Crystal record: CsSi3VO9 (P-6c2)

The starting structure is that of KCoP3O9 (P-6c2), with Co replaced by V, K replaced by Cs, and P replaced by Si.

Method
VASP relaxed the atoms and the lattice in PBE+U, with PBE PAW potentials (O, Si, V_pv, Cs_sv), a 520 eV cutoff, Gaussian smearing of 0.05 eV, U = 3.25 eV on V d and 4×4×3 k-points along the computed cell's own vectors. r2SCAN was run once at that geometry, with no U, from the same starting spins. The spins are collinear and spin–orbit coupling is left out, so no moment has an orbital part. An atom's moment is the part within a sphere round it, so the atoms' moments needn't add up to the cell's.

Computing times, on virtual CPUs of a shared Intel Xeon server
Method | k-points | Work | Runs | Total CPU time
PBE+U (VASP) | 4×4×3 | 1 cell of 28 atoms, relaxed | 3 | 85 min
r2SCAN (VASP) | 4×4×3 | 1 cell of 28 atoms, fixed geometry | 1 | 68 min
A total includes any relaxation, mostly from another method's geometry, and further runs for band edges, spin states, other properties or references, whose cells and meshes can differ.

The PBE+U formation energy is against the pure elements, each relaxed by the same method but with no U on V. It includes the fitted corrections of Wang et al. (2021) that the Materials Project uses: −0.687 eV for each O and −1.700 eV for each V. In a test on known compounds, such values lay typically 0.05 eV per atom from measured enthalpies, and over 0.18 in one case of ten. It doesn't show whether the crystal is stable against other compounds.

Structure
The crystal is hexagonal (P-6c2). Its 28-atom cell in extended XYZ format, in Å:
28
Lattice="6.9102 0 0 -3.4551 5.9844 0 0 0 9.7088" pbc="T T T"
O 5.44 0.452 2.427
O 3.799 4.485 2.427
O 1.127 1.048 2.427
O 3.111 4.485 7.282
O 5.783 1.048 7.282
O 1.471 0.452 7.282
O 1.54 4.098 1.095
O -0.864 5.269 1.095
O -0.676 2.602 1.095
O 1.54 4.098 3.76
O -0.864 5.269 3.76
O -0.676 2.602 3.76
O 0.864 5.269 5.949
O 0.676 2.602 5.949
O -1.54 4.098 5.949
O 0.864 5.269 8.614
O 0.676 2.602 8.614
O -1.54 4.098 8.614
Si 2.167 4.793 2.427
Si -1.779 5.464 2.427
Si -0.388 1.712 2.427
Si 1.779 5.464 7.282
Si 0.388 1.712 7.282
Si -2.167 4.793 7.282
V 0 3.99 0
V 0 3.99 4.854
Cs 3.455 1.995 4.854
Cs 3.455 1.995 0

Spin moments in μB, in the same order of atoms:
PBE+U: 0.00 0.00 0.00 0.00 0.00 0.00 0.00 0.00 0.00 0.00 0.00 0.00 0.00 0.00 0.00 0.00 0.00 0.00 0.00 0.00 0.00 0.00 0.00 0.00 0.00 0.00 0.00 0.00
r2SCAN: 0.00 0.00 0.00 0.00 0.00 0.00 0.00 0.00 0.00 0.00 0.00 0.00 0.00 0.00 0.00 0.00 0.00 0.00 0.00 0.00 0.00 0.00 0.00 0.00 0.00 0.00 0.00 0.00

Results
Net spin moment of the 28-atom cell: PBE+U gives 0.00 μB, r2SCAN gives 0.00 μB
Formation energy: PBE+U gives −2.901 eV/atom
Volume: PBE+U gives 14.34 Å³ per atom

In PBE+U the state given has no atom with a moment of 0.1 μB or more, and a gap at the computed k-points. Its spins started with sizes of 3 μB on V. The crystal was first relaxed from a start with parallel spins, and one other pattern of signs was then tried at that geometry. That ended with much the same moments as the first. An order that wasn't tried may lie lower. The relaxation kept the symmetry of the atoms and their starting spins. Any distortions of under 0.02 Å were then averaged out.